Relaxed structures from a DFT study of H on N's site in Si2CN4 (Aea2)

They can include metastable forms and reference structures, such as a clean host or a free molecule. Learned potentials proposed many of the starting structures, and made any amorphous part.

A periodic cell (C12HN47Si24, charge +2), relaxed in r2SCAN:
84
Lattice="10.9346 0 0 5.4673 -6.963 -7.2743 5.4673 6.963 -7.2743" pbc="T T T"
C 16.384 -0.001 -14.277
N 13.443 1.183 -12.029
C 13.615 -0.007 -11.931
N 13.762 -1.197 -11.812
N 19.228 -1.199 -11.782
C 19.112 0.002 -11.833
N 19.004 1.202 -11.827
Si 7.651 -4.154 -9.668
Si 13.131 -4.167 -9.68
Si 10.413 -2.836 -9.677
Si 15.792 -2.738 -9.717
Si 11.448 2.785 -9.672
Si 16.932 2.835 -9.696
Si 8.74 4.147 -9.674
Si 14.156 4.138 -9.682
C 10.925 -0.032 -9.41
C 16.374 0.035 -9.416
N 11.114 1.157 -9.425
N 16.582 1.216 -9.424
N 10.733 -1.221 -9.331
N 16.171 -1.153 -9.326
N 11.614 -3.827 -8.932
N 17.064 -3.669 -8.93
N 8.902 -3.244 -8.927
N 14.318 -3.148 -8.935
N 7.486 3.245 -8.923
N 12.957 3.164 -8.922
N 10.235 3.76 -8.923
N 15.681 3.763 -8.935
Si 6.087 -3.498 -7.289
Si 8.806 -2.772 -7.281
Si 14.115 -2.776 -7.27
Si 7.665 2.84 -7.26
Si 15.806 3.99 -7.268
Si 10.394 4.147 -7.25
Si 11.463 -4.169 -7.249
Si 13.105 2.822 -7.244
N 16.292 5.775 -7.213
N 8.3 -1.181 -7.102
C 8.168 0.021 -7.078
N 13.739 -1.174 -6.971
C 13.651 0.029 -6.993
N 7.998 1.209 -7.005
N 10.78 5.766 -7.009
N 11.042 -5.765 -6.935
N 13.574 1.23 -6.947
N 12.983 -3.807 -6.507
N 7.518 -3.689 -6.498
N 10.271 -3.146 -6.505
N 15.662 -3.098 -6.472
N 6.146 3.205 -6.491
N 11.598 3.166 -6.495
N 8.867 3.806 -6.508
N 14.319 3.831 -6.492
Si 7.647 -4.139 -4.82
Si 13.125 -4.149 -4.827
Si 4.915 -2.787 -4.757
Si 10.391 -2.805 -4.821
Si 5.984 2.824 -4.809
Si 11.439 2.811 -4.822
Si 8.706 4.152 -4.833
Si 14.171 4.157 -4.795
C 5.459 0.013 -4.582
C 10.872 0.014 -4.557
N 5.555 1.213 -4.576
N 5.362 -1.189 -4.536
N 10.717 -1.181 -4.516
N 11.018 1.211 -4.519
N 6.128 -3.804 -4.081
N 11.612 -3.772 -4.086
N 3.394 -3.157 -4.074
N 8.873 -3.198 -4.077
N 12.974 3.132 -4.067
N 7.509 3.155 -4.084
N 4.774 3.817 -4.085
N 10.237 3.828 -4.093
N 2.999 -1.139 -2.175
C 8.21 -0.006 -2.157
N 8.343 -1.204 -2.12
C 2.688 0.013 -2.147
N 8.104 1.194 -2.116
N 2.259 1.15 -1.972
H 0.988 0.605 -0.748
C 0.397 -0.208 -0.267

A periodic cell (C12HN47Si24), relaxed in r2SCAN:
84
Lattice="10.9346 0 0 5.4673 -6.963 -7.2743 5.4673 6.963 -7.2743" pbc="T T T"
C 16.408 -0.002 -14.342
C 10.909 -0.39 -13.311
N 13.799 -1.174 -11.869
N 19.242 -1.235 -11.854
C 13.698 0.027 -11.915
C 19.091 -0.038 -11.887
N 13.611 1.229 -11.9
N 18.926 1.155 -11.858
Si 7.664 -4.134 -9.718
Si 13.155 -4.134 -9.724
Si 10.419 -2.832 -9.735
Si 15.867 -2.764 -9.732
Si 11.477 2.801 -9.727
Si 16.941 2.856 -9.716
Si 8.756 4.159 -9.734
Si 14.193 4.167 -9.713
N 10.81 -1.211 -9.488
N 16.182 -1.128 -9.478
C 10.953 -0.014 -9.503
C 16.367 0.061 -9.467
N 11.096 1.182 -9.445
N 16.546 1.251 -9.39
N 11.634 -3.797 -8.978
N 17.107 -3.688 -8.987
N 8.907 -3.184 -8.978
N 14.361 -3.154 -8.974
N 7.522 3.219 -8.974
N 12.995 3.16 -8.974
N 10.264 3.782 -8.977
N 15.727 3.843 -8.968
Si 11.473 -4.152 -7.3
Si 6.02 -4.105 -7.322
Si 8.76 -2.803 -7.304
Si 14.199 -2.831 -7.29
Si 7.689 2.83 -7.307
Si 13.119 2.791 -7.297
Si 10.412 4.149 -7.301
Si 15.854 4.074 -7.28
H 5.745 -5.527 -7.213
N 8.409 -1.171 -7.07
C 8.252 0.023 -7.092
N 8.101 1.218 -7.055
N 11.053 -5.765 -7.045
N 13.802 -1.218 -6.992
C 13.642 -0.025 -7.042
N 13.482 1.169 -7.027
N 10.828 5.761 -7.03
N 5.28 5.714 -6.832
N 6.163 3.141 -6.552
N 8.885 3.82 -6.556
N 12.994 -3.823 -6.547
N 7.529 -3.74 -6.548
N 10.271 -3.164 -6.549
N 15.715 -3.18 -6.548
N 11.611 3.162 -6.549
N 14.344 3.749 -6.542
Si 13.137 -4.173 -4.865
Si 7.694 -4.127 -4.88
Si 4.946 -2.839 -4.875
Si 10.415 -2.801 -4.872
Si 6.016 2.796 -4.866
Si 11.449 2.823 -4.867
Si 14.19 4.115 -4.863
Si 8.733 4.175 -4.878
N 5.327 -1.215 -4.613
N 10.817 -1.183 -4.61
C 5.492 -0.022 -4.631
C 10.916 0.017 -4.626
N 5.659 1.172 -4.59
N 11.011 1.218 -4.579
N 6.17 -3.804 -4.128
N 11.626 -3.776 -4.12
N 3.433 -3.208 -4.126
N 8.895 -3.139 -4.117
N 12.983 3.13 -4.13
N 7.529 3.183 -4.129
N 4.783 3.76 -4.134
N 10.254 3.832 -4.133
N 2.96 -1.163 -2.24
C 2.722 0.018 -2.2
C 8.2 0.012 -2.193
N 8.092 1.212 -2.179
N 8.305 -1.189 -2.144
N 2.483 1.197 -2.103

A periodic cell (C12HN47Si24, charge -2), relaxed in r2SCAN:
84
Lattice="10.9346 0 0 5.4673 -6.963 -7.2743 5.4673 6.963 -7.2743" pbc="T T T"
C 16.415 -0.02 -14.26
N 13.778 -1.21 -11.87
C 13.615 -0.018 -11.915
N 13.463 1.179 -11.881
N 19.034 1.247 -11.873
C 19.144 0.044 -11.837
N 19.256 -1.158 -11.741
Si 13.124 -4.152 -9.68
Si 10.361 -2.86 -9.667
Si 15.818 -2.753 -9.702
Si 11.438 2.808 -9.666
Si 16.955 2.858 -9.688
Si 14.192 4.123 -9.691
Si 7.598 -4.307 -9.627
Si 8.711 4.348 -9.616
N 15.969 -1.085 -9.516
C 16.342 0.059 -9.508
N 16.702 1.204 -9.451
N 10.723 -1.222 -9.368
C 10.921 -0.032 -9.416
N 11.125 1.158 -9.4
N 11.607 -3.812 -8.929
N 17.066 -3.584 -8.931
N 8.866 -3.261 -8.94
N 14.313 -3.156 -8.93
N 7.516 3.216 -8.941
N 12.962 3.187 -8.928
N 15.668 3.707 -8.945
N 10.242 3.774 -8.927
Si 5.964 -4.105 -7.304
Si 8.702 -2.857 -7.287
Si 14.177 -2.768 -7.254
Si 7.642 2.819 -7.281
Si 10.385 4.143 -7.264
Si 15.944 4.248 -7.31
N 5.876 5.731 -7.277
Si 11.458 -4.16 -7.248
Si 13.177 2.903 -7.239
H 5.591 -5.503 -7.108
N 8.363 -1.21 -7.067
C 8.185 -0.017 -7.081
N 11.152 -5.794 -6.969
N 13.798 -1.126 -7.024
C 13.711 0.078 -7.021
N 8.011 1.176 -7.041
N 13.628 1.283 -6.967
N 10.783 5.752 -6.908
N 7.463 -3.749 -6.496
N 12.959 -3.731 -6.499
N 10.213 -3.217 -6.516
N 15.678 -3.134 -6.498
N 6.12 3.133 -6.512
N 11.634 3.191 -6.507
N 8.885 3.736 -6.502
N 14.377 3.941 -6.514
Si 7.623 -4.15 -4.845
Si 13.153 -4.075 -4.813
Si 4.912 -2.791 -4.82
Si 10.371 -2.822 -4.85
Si 5.971 2.821 -4.838
Si 11.473 2.825 -4.826
Si 8.711 4.13 -4.847
Si 14.176 4.173 -4.804
N 10.696 -1.18 -4.671
N 5.431 -1.193 -4.616
C 5.489 0.009 -4.572
C 10.882 0.01 -4.636
N 11.036 1.205 -4.596
N 5.584 1.21 -4.493
N 6.111 -3.81 -4.078
N 11.612 -3.756 -4.096
N 8.858 -3.197 -4.095
N 3.399 -3.081 -4.056
N 12.988 3.14 -4.076
N 7.497 3.163 -4.084
N 4.774 3.816 -4.084
N 10.231 3.798 -4.096
N 8.365 -1.201 -2.167
C 8.222 -0.005 -2.181
N 8.073 1.192 -2.14
N 3.09 -1.036 -1.979
N 2.16 1.14 -1.838
C 2.083 -0.182 -1.603
C 0.929 -0.806 -1.107

A periodic cell (C12HN47Si24, charge -1, atomic moments summing to 0.6 μB), relaxed in r2SCAN:
84
Lattice="10.9346 0 0 5.4673 -6.963 -7.2743 5.4673 6.963 -7.2743" pbc="T T T"
C 16.403 -0.007 -14.271
N 13.76 -1.216 -11.875
C 13.613 -0.02 -11.905
N 13.463 1.177 -11.871
N 19.029 1.24 -11.876
C 19.135 0.038 -11.842
N 19.244 -1.164 -11.75
Si 13.127 -4.15 -9.675
Si 10.366 -2.851 -9.664
Si 15.82 -2.758 -9.698
Si 11.435 2.809 -9.667
Si 16.956 2.839 -9.694
Si 14.184 4.128 -9.695
Si 7.602 -4.276 -9.635
Si 8.713 4.3 -9.64
N 15.988 -1.094 -9.504
C 16.356 0.049 -9.492
N 10.703 -1.213 -9.359
C 10.905 -0.024 -9.405
N 11.11 1.167 -9.389
N 16.715 1.196 -9.427
N 15.675 3.712 -8.95
N 11.61 -3.803 -8.929
N 17.07 -3.601 -8.93
N 8.871 -3.275 -8.932
N 14.317 -3.153 -8.928
N 7.505 3.235 -8.928
N 12.958 3.192 -8.929
N 10.235 3.784 -8.923
Si 5.953 -4.091 -7.293
Si 8.703 -2.857 -7.278
Si 14.174 -2.76 -7.255
Si 7.656 2.81 -7.273
Si 10.394 4.145 -7.256
Si 15.929 4.176 -7.308
N 5.83 5.722 -7.334
Si 11.459 -4.15 -7.249
Si 13.174 2.897 -7.245
H 5.587 -5.494 -7.106
N 8.348 -1.213 -7.068
C 8.18 -0.02 -7.081
N 11.141 -5.782 -6.972
N 13.79 -1.121 -7.025
C 13.712 0.083 -7.019
N 8.012 1.174 -7.041
N 13.64 1.29 -6.96
N 10.752 5.766 -6.937
N 7.464 -3.763 -6.5
N 12.961 -3.728 -6.501
N 10.217 -3.204 -6.513
N 15.678 -3.121 -6.495
N 6.135 3.148 -6.501
N 11.643 3.201 -6.501
N 8.886 3.747 -6.505
N 14.383 3.943 -6.517
Si 7.626 -4.154 -4.842
Si 13.149 -4.087 -4.823
Si 4.918 -2.789 -4.817
Si 10.373 -2.823 -4.845
Si 5.976 2.82 -4.822
Si 11.471 2.823 -4.825
Si 8.714 4.128 -4.842
Si 14.182 4.176 -4.798
N 5.419 -1.19 -4.596
N 10.711 -1.186 -4.622
C 5.479 0.012 -4.568
C 10.887 0.007 -4.628
N 11.041 1.202 -4.597
N 5.567 1.215 -4.5
N 6.114 -3.809 -4.078
N 11.613 -3.765 -4.094
N 8.858 -3.197 -4.094
N 3.401 -3.098 -4.059
N 12.993 3.132 -4.075
N 7.504 3.156 -4.081
N 4.781 3.827 -4.083
N 10.236 3.801 -4.094
N 8.388 -1.197 -2.151
C 8.225 -0.002 -2.171
N 3.044 -1.044 -2.104
N 8.07 1.194 -2.13
N 2.154 1.129 -1.887
C 2.131 -0.17 -1.691
C 1.003 -0.779 -1.013

A periodic cell (C12HN47Si24, charge +1, atomic moments summing to 0.5 μB), relaxed in r2SCAN:
84
Lattice="10.9346 0 0 5.4673 -6.963 -7.2743 5.4673 6.963 -7.2743" pbc="T T T"
C 16.402 -0.008 -14.265
N 13.771 -1.227 -11.892
C 13.639 -0.031 -11.868
N 19.009 1.238 -11.871
C 19.147 0.043 -11.838
N 13.496 1.165 -11.791
N 19.293 -1.152 -11.746
Si 7.674 -4.161 -9.689
Si 13.137 -4.133 -9.669
Si 10.4 -2.819 -9.65
Si 15.857 -2.785 -9.689
Si 16.917 2.832 -9.675
Si 8.743 4.133 -9.656
Si 14.186 4.174 -9.685
Si 11.48 2.799 -9.646
N 16.331 -1.19 -9.402
C 10.942 -0.014 -9.377
C 16.395 0.018 -9.435
N 11.146 1.173 -9.359
N 16.46 1.223 -9.406
N 10.738 -1.202 -9.327
N 11.617 -3.805 -8.918
N 17.064 -3.814 -8.933
N 8.876 -3.205 -8.916
N 14.34 -3.118 -8.927
N 7.51 3.156 -8.932
N 12.999 3.193 -8.915
N 10.256 3.766 -8.915
N 15.723 3.86 -8.93
Si 6.021 -4.029 -7.262
Si 7.648 2.806 -7.253
Si 15.864 4.21 -7.26
Si 11.466 -4.154 -7.239
Si 8.734 -2.831 -7.246
Si 14.186 -2.772 -7.248
Si 13.163 2.863 -7.234
Si 10.402 4.134 -7.241
N 16.209 5.993 -7.116
N 11.144 -5.783 -6.951
N 8.285 -1.229 -6.968
C 8.094 -0.035 -6.997
C 13.763 0.063 -6.972
N 7.877 1.152 -6.969
N 10.722 5.768 -6.97
N 13.949 -1.132 -6.945
N 13.6 1.257 -6.934
N 7.516 -3.849 -6.492
N 12.969 -3.724 -6.498
N 10.236 -3.19 -6.496
N 15.693 -3.242 -6.478
N 11.639 3.188 -6.495
N 6.16 3.302 -6.49
N 8.897 3.72 -6.5
N 14.357 3.906 -6.501
Si 7.666 -4.181 -4.791
Si 13.136 -4.105 -4.824
Si 4.949 -2.816 -4.794
Si 10.394 -2.811 -4.827
Si 5.974 2.847 -4.824
Si 11.471 2.827 -4.825
Si 8.722 4.116 -4.835
Si 14.197 4.203 -4.801
C 5.467 0.012 -4.666
N 5.553 1.216 -4.656
N 5.38 -1.194 -4.636
N 10.742 -1.177 -4.593
C 10.923 0.014 -4.601
N 11.101 1.206 -4.533
N 6.15 -3.808 -4.055
N 11.62 -3.764 -4.071
N 8.879 -3.183 -4.078
N 3.422 -3.142 -4.066
N 7.504 3.15 -4.077
N 12.986 3.198 -4.076
N 4.776 3.82 -4.058
N 10.243 3.796 -4.078
N 8.305 -1.171 -2.174
C 2.743 -0.017 -2.153
C 8.197 0.028 -2.161
N 2.508 1.168 -2.151
N 2.928 -1.203 -2.071
N 8.121 1.231 -2.072
H 11.09 0.404 -1.412
C 10.972 0.086 -0.371

A periodic cell (C12HN47Si24, charge +2), relaxed in r2SCAN:
84
Lattice="10.9346 0 0 5.4673 -6.963 -7.2743 5.4673 6.963 -7.2743" pbc="T T T"
C 10.88 0.007 -14.28
C 16.422 -0.046 -14.324
N 13.882 -1.187 -11.924
N 19.267 -1.192 -11.942
C 13.613 -0.026 -11.891
C 19.146 0.007 -11.92
N 13.334 1.154 -11.791
N 19.035 1.209 -11.843
H 11.854 3.113 -11.206
N 11.012 1.174 -9.756
Si 13.105 -4.174 -9.741
Si 7.641 -4.138 -9.681
Si 10.38 -2.838 -9.702
Si 15.866 -2.791 -9.701
Si 11.498 2.748 -9.663
Si 16.959 2.83 -9.714
Si 14.207 4.129 -9.675
Si 8.778 4.184 -9.748
C 10.912 -0.026 -9.611
N 10.81 -1.209 -9.43
N 16.189 -1.168 -9.391
C 16.406 0.019 -9.442
N 16.608 1.206 -9.417
N 11.586 -3.837 -8.974
N 14.288 -3.127 -9.009
N 7.551 3.227 -9
N 10.3 3.759 -9.006
N 15.731 3.795 -8.963
N 17.057 -3.78 -8.927
N 8.856 -3.147 -8.945
N 13.022 3.062 -8.949
Si 11.396 -4.197 -7.296
Si 14.148 -2.929 -7.349
Si 8.701 -2.773 -7.27
Si 13.158 2.745 -7.259
Si 7.703 2.846 -7.323
Si 10.461 4.115 -7.303
Si 15.875 4.146 -7.289
Si 5.966 -4.155 -7.247
C 8.199 0.026 -7.052
N 8.089 1.224 -7.08
N 10.994 -5.803 -6.989
N 8.307 -1.174 -6.959
N 13.52 1.029 -7.003
N 10.92 5.712 -7.045
N 16.158 5.78 -7.001
N 5.593 -5.764 -6.94
C 13.803 -0.091 -6.737
N 12.93 -3.826 -6.567
N 15.664 -3.172 -6.575
N 6.189 3.209 -6.555
N 8.932 3.795 -6.564
N 7.474 -3.767 -6.481
N 10.211 -3.186 -6.53
N 14.112 -1.285 -6.471
N 11.634 3.076 -6.542
N 14.377 3.689 -6.524
Si 4.327 -2.161 -5.266
Si 7.808 -4.213 -4.889
Si 13.118 -4.167 -4.872
Si 10.405 -2.815 -4.86
Si 6.021 2.887 -4.881
Si 8.772 4.134 -4.885
Si 14.186 4.138 -4.861
Si 11.469 2.796 -4.836
N 10.746 -1.201 -4.568
C 5.58 0.049 -4.599
C 10.912 -0.006 -4.581
N 5.703 1.231 -4.599
N 5.452 -1.176 -4.548
N 11.091 1.183 -4.534
N 3.378 -3.074 -4.182
N 11.605 -3.807 -4.127
N 8.883 -3.199 -4.083
N 7.526 3.207 -4.129
N 12.982 3.167 -4.094
N 4.774 3.798 -4.113
N 10.267 3.798 -4.106
N 3.044 -1.146 -2.179
C 2.79 0.033 -2.163
C 8.181 -0.027 -2.197
N 8.078 1.178 -2.196
N 8.276 -1.232 -2.144
N 2.555 1.213 -2.094

A periodic cell (C12HN47Si24), relaxed in r2SCAN:
84
Lattice="10.9346 0 0 5.4673 -6.963 -7.2743 5.4673 6.963 -7.2743" pbc="T T T"
C 10.907 -0.052 -14.292
C 16.42 0.044 -14.335
N 14.51 1.05 -12.344
C 14.199 -0.094 -12.066
N 19.238 -1.161 -11.969
C 19.119 0.038 -11.94
N 19.007 1.238 -11.861
N 13.881 -1.215 -11.74
H 12.357 1.974 -11.581
Si 11.268 3.049 -9.886
N 10.873 1.378 -9.809
Si 14.126 4.141 -9.755
Si 7.68 -4.08 -9.662
Si 15.877 -2.868 -9.658
Si 10.386 -2.675 -9.706
C 10.805 0.179 -9.672
Si 16.864 2.785 -9.676
Si 13.113 -4.105 -9.648
Si 8.586 4.227 -9.636
N 16.304 -1.242 -9.497
N 10.729 -1.021 -9.498
C 16.421 -0.044 -9.466
N 16.549 1.153 -9.382
N 12.809 3.28 -9.048
N 17.092 -3.811 -8.871
N 11.611 -3.64 -8.934
N 14.377 -3.189 -8.868
N 8.874 -3.051 -8.943
N 7.419 3.196 -8.904
N 15.607 3.723 -8.949
N 10.113 3.905 -8.903
Si 13.014 2.827 -7.371
Si 11.479 -4.082 -7.279
N 13.34 1.164 -7.269
Si 15.788 4.093 -7.278
N 11.206 -5.746 -7.152
Si 6.029 -4.195 -7.179
Si 8.723 -2.783 -7.249
Si 14.267 -2.804 -7.178
Si 7.609 2.826 -7.238
Si 10.327 4.204 -7.235
C 13.672 0.012 -7.125
C 8.155 0.005 -6.972
N 8.025 1.203 -6.993
N 16.128 5.733 -7.046
N 5.688 -5.835 -6.932
N 8.284 -1.194 -6.883
N 14.009 -1.137 -6.947
N 10.706 5.829 -6.92
N 7.592 -3.878 -6.528
N 12.972 -3.709 -6.483
N 10.244 -3.16 -6.506
N 6.086 3.158 -6.492
N 11.55 3.197 -6.528
N 14.267 3.721 -6.546
N 8.821 3.804 -6.479
N 4.822 -3.251 -6.352
Si 8.072 -4.509 -4.998
Si 14.144 4.163 -4.876
Si 13.11 -4.108 -4.813
Si 10.398 -2.817 -4.825
Si 5.939 2.83 -4.806
Si 11.457 2.81 -4.847
Si 8.706 4.105 -4.795
Si 4.942 -2.836 -4.63
C 10.966 -0.022 -4.604
N 11.208 1.156 -4.631
N 5.4 -1.206 -4.489
N 10.736 -1.202 -4.518
C 5.473 0 -4.533
N 5.548 1.205 -4.527
N 11.582 -3.813 -4.073
N 8.879 -3.255 -4.125
N 7.462 3.183 -4.059
N 12.942 3.229 -4.068
N 10.208 3.688 -4.051
N 4.733 3.846 -4.099
N 3.316 -3.075 -4.041
N 8.39 -1.158 -2.298
C 8.17 0.026 -2.231
N 2.66 -1.131 -2.088
C 2.679 0.075 -2.148
N 7.957 1.211 -2.121
N 2.7 1.281 -2.15

A periodic cell (C12HN47Si24, charge -2), relaxed in r2SCAN:
84
Lattice="10.9346 0 0 5.4673 -6.963 -7.2743 5.4673 6.963 -7.2743" pbc="T T T"
C 16.393 0.003 -14.365
C 10.888 -0.014 -14.328
N 14.109 1.141 -12.164
C 13.983 -0.044 -11.978
C 19.095 -0.034 -11.895
N 18.922 1.156 -11.921
N 19.251 -1.228 -11.815
N 13.838 -1.233 -11.741
Si 11.608 3.014 -10.125
N 11.091 1.323 -9.916
Si 13.114 -4.086 -9.662
Si 10.384 -2.686 -9.669
C 10.892 0.154 -9.716
Si 8.75 4.113 -9.67
Si 14.251 4.215 -9.686
Si 7.669 -4.137 -9.615
Si 15.891 -2.841 -9.64
Si 16.933 2.814 -9.648
N 16.273 -1.196 -9.465
N 10.681 -1.031 -9.469
C 16.415 -0.002 -9.426
N 16.561 1.193 -9.328
N 12.957 3.372 -8.951
N 11.617 -3.651 -8.925
N 8.885 -3.135 -8.895
N 14.349 -3.142 -8.926
N 7.51 3.168 -8.9
N 10.254 3.763 -8.944
N 15.74 3.806 -8.895
N 17.104 -3.768 -8.849
Si 11.456 -4.122 -7.281
Si 13.099 2.893 -7.324
Si 10.398 4.126 -7.297
N 5.506 -5.787 -7.195
N 11.113 -5.77 -7.151
Si 8.708 -2.844 -7.19
Si 14.172 -2.766 -7.244
N 13.456 1.24 -7.186
Si 7.672 2.811 -7.228
Si 15.883 4.137 -7.212
Si 5.961 -4.134 -7.112
C 13.567 0.04 -7.135
N 13.66 -1.159 -7.043
C 8.22 -0.009 -6.969
N 8.057 1.186 -6.967
N 10.745 5.776 -6.987
N 8.392 -1.199 -6.909
N 5.329 5.75 -6.878
N 12.96 -3.777 -6.508
N 10.245 -3.202 -6.488
N 15.675 -3.059 -6.524
N 6.15 3.139 -6.472
N 11.621 3.201 -6.488
N 8.893 3.778 -6.485
N 14.352 3.767 -6.489
N 7.503 -3.786 -6.404
H 5.672 -4.578 -5.091
Si 13.112 -4.158 -4.835
Si 10.423 -2.844 -4.818
Si 5.98 2.77 -4.789
Si 11.481 2.808 -4.82
Si 8.743 4.125 -4.804
Si 14.194 4.116 -4.812
Si 7.712 -4.332 -4.683
Si 4.976 -2.999 -4.742
N 5.25 -1.235 -4.627
N 10.919 -1.232 -4.612
C 5.434 -0.05 -4.585
C 11.017 -0.032 -4.63
N 11.126 1.169 -4.597
N 5.598 1.16 -4.492
N 11.604 -3.845 -4.061
N 3.35 -3.198 -4.077
N 8.932 -3.138 -4.064
N 7.511 3.153 -4.074
N 4.779 3.8 -4.059
N 12.985 3.151 -4.041
N 10.256 3.736 -4.045
N 2.857 -1.205 -2.154
N 8.58 -1.075 -2.174
C 2.735 -0.005 -2.149
C 8.254 0.084 -2.148
N 2.611 1.198 -2.09
N 7.941 1.246 -2.061

A periodic cell (C12HN47Si24, charge -1, atomic moments summing to 0.5 μB), relaxed in r2SCAN:
84
Lattice="10.9346 0 0 5.4673 -6.963 -7.2743 5.4673 6.963 -7.2743" pbc="T T T"
C 10.927 -0.024 -14.304
C 16.4 0.043 -14.291
N 14.298 1.065 -12.43
C 14.068 -0.081 -12.108
N 19.27 -1.181 -11.878
C 19.101 0.014 -11.924
N 18.924 1.205 -11.918
N 13.823 -1.216 -11.744
H 12.383 1.986 -11.277
Si 11.329 2.975 -9.795
Si 7.675 -4.115 -9.68
Si 13.115 -4.124 -9.671
Si 15.867 -2.841 -9.673
Si 10.398 -2.722 -9.717
Si 16.898 2.82 -9.701
Si 14.144 4.131 -9.746
Si 8.672 4.182 -9.699
N 16.299 -1.217 -9.459
N 10.75 -1.091 -9.48
C 16.42 -0.018 -9.488
C 10.824 0.123 -9.475
N 16.55 1.181 -9.463
N 10.898 1.327 -9.405
N 8.881 -3.095 -8.974
N 12.872 3.289 -8.967
N 15.649 3.754 -8.956
N 17.081 -3.815 -8.927
N 11.61 -3.697 -8.948
N 14.347 -3.16 -8.927
N 7.463 3.195 -8.931
N 10.151 3.917 -8.874
Si 11.483 -4.097 -7.283
Si 8.729 -2.81 -7.285
Si 7.63 2.821 -7.261
Si 13.052 2.865 -7.315
Si 15.826 4.117 -7.28
Si 6.004 -4.153 -7.228
Si 14.243 -2.782 -7.234
Si 10.328 4.209 -7.218
N 11.215 -5.756 -7.122
C 13.647 0.04 -7.086
N 13.393 1.22 -7.119
N 5.645 -5.797 -6.952
N 8.313 -1.202 -6.954
N 13.901 -1.136 -7.007
C 8.172 -0.004 -7.017
N 8.03 1.193 -7.016
N 16.211 5.746 -7.043
N 10.66 5.837 -6.859
N 7.58 -3.875 -6.594
N 12.98 -3.716 -6.513
N 10.246 -3.167 -6.528
N 15.735 -3.177 -6.484
N 6.103 3.142 -6.515
N 11.569 3.228 -6.506
N 8.822 3.795 -6.479
N 14.306 3.779 -6.53
Si 7.89 -4.442 -4.975
Si 14.174 4.154 -4.855
Si 13.147 -4.103 -4.844
Si 10.379 -2.826 -4.847
Si 5.949 2.778 -4.831
Si 11.451 2.823 -4.841
Si 8.693 4.118 -4.802
Si 5.123 -2.955 -4.706
N 10.684 -1.188 -4.581
C 5.473 -0.048 -4.558
C 10.914 -0.006 -4.623
N 5.537 1.168 -4.567
N 11.143 1.177 -4.611
N 5.39 -1.247 -4.498
N 11.618 -3.76 -4.095
N 8.866 -3.263 -4.127
N 3.434 -3.186 -4.081
N 7.474 3.144 -4.082
N 12.959 3.195 -4.087
N 10.215 3.738 -4.068
N 4.76 3.809 -4.107
N 2.695 -1.168 -2.257
N 8.412 -1.161 -2.314
C 2.683 0.037 -2.222
C 8.195 0.021 -2.233
N 2.661 1.241 -2.135
N 7.991 1.207 -2.105

A periodic cell (C12HN47Si24, charge +1, atomic moments summing to 0.5 μB), relaxed in r2SCAN:
84
Lattice="10.9346 0 0 5.4673 -6.963 -7.2743 5.4673 6.963 -7.2743" pbc="T T T"
C 10.942 -0.048 -14.273
C 16.381 0.051 -14.294
N 14.19 1.082 -12.218
N 19.283 -1.178 -11.963
C 13.987 -0.091 -11.982
C 19.148 0.017 -11.941
N 19.03 1.218 -11.864
N 13.803 -1.248 -11.702
H 12.145 2.471 -11.531
N 10.894 1.326 -9.752
Si 7.676 -4.099 -9.679
Si 13.114 -4.132 -9.66
Si 15.878 -2.855 -9.672
Si 10.385 -2.74 -9.722
C 10.818 0.116 -9.67
Si 16.881 2.784 -9.693
Si 11.314 2.939 -9.723
Si 14.158 4.152 -9.74
N 10.737 -1.078 -9.55
Si 8.613 4.21 -9.649
N 16.32 -1.241 -9.465
C 16.432 -0.042 -9.466
N 16.554 1.157 -9.408
N 8.873 -3.073 -8.958
N 12.859 3.246 -9.029
N 15.64 3.733 -8.953
N 17.083 -3.832 -8.902
N 11.609 -3.678 -8.94
N 14.359 -3.176 -8.911
N 7.444 3.189 -8.924
N 10.148 3.892 -8.909
Si 11.461 -4.091 -7.279
Si 8.73 -2.764 -7.273
Si 7.626 2.827 -7.252
Si 13.049 2.817 -7.341
Si 15.812 4.1 -7.281
Si 6.032 -4.201 -7.219
Si 14.228 -2.805 -7.238
N 13.335 1.15 -7.234
Si 10.34 4.213 -7.218
N 11.152 -5.735 -7.081
C 13.673 0.001 -7.096
C 8.185 0.023 -6.996
N 8.063 1.22 -6.999
N 16.164 5.737 -7.037
N 5.726 -5.831 -6.895
N 8.312 -1.174 -6.923
N 14.014 -1.149 -6.917
N 10.676 5.833 -6.9
N 7.57 -3.82 -6.545
N 12.967 -3.721 -6.503
N 10.241 -3.145 -6.512
N 6.099 3.143 -6.509
N 11.57 3.203 -6.534
N 14.295 3.716 -6.545
N 8.825 3.816 -6.491
N 15.735 -3.24 -6.429
Si 7.984 -4.374 -4.981
Si 11.456 2.822 -4.85
Si 14.163 4.143 -4.876
Si 13.106 -4.152 -4.843
Si 10.416 -2.794 -4.834
Si 4.83 -2.74 -4.794
Si 5.963 2.806 -4.829
Si 8.701 4.096 -4.801
C 10.976 -0.005 -4.605
N 5.601 1.155 -4.553
N 11.186 1.177 -4.627
N 5.486 -1.257 -4.464
N 10.782 -1.192 -4.521
C 5.545 -0.04 -4.533
N 11.598 -3.812 -4.094
N 8.888 -3.2 -4.125
N 3.35 -3.123 -4.061
N 7.477 3.135 -4.074
N 12.95 3.218 -4.082
N 10.215 3.72 -4.068
N 4.744 3.784 -4.107
N 8.377 -1.171 -2.235
N 2.708 -1.148 -2.153
C 8.177 0.017 -2.183
C 2.703 0.06 -2.181
N 2.703 1.264 -2.156
N 7.974 1.202 -2.079
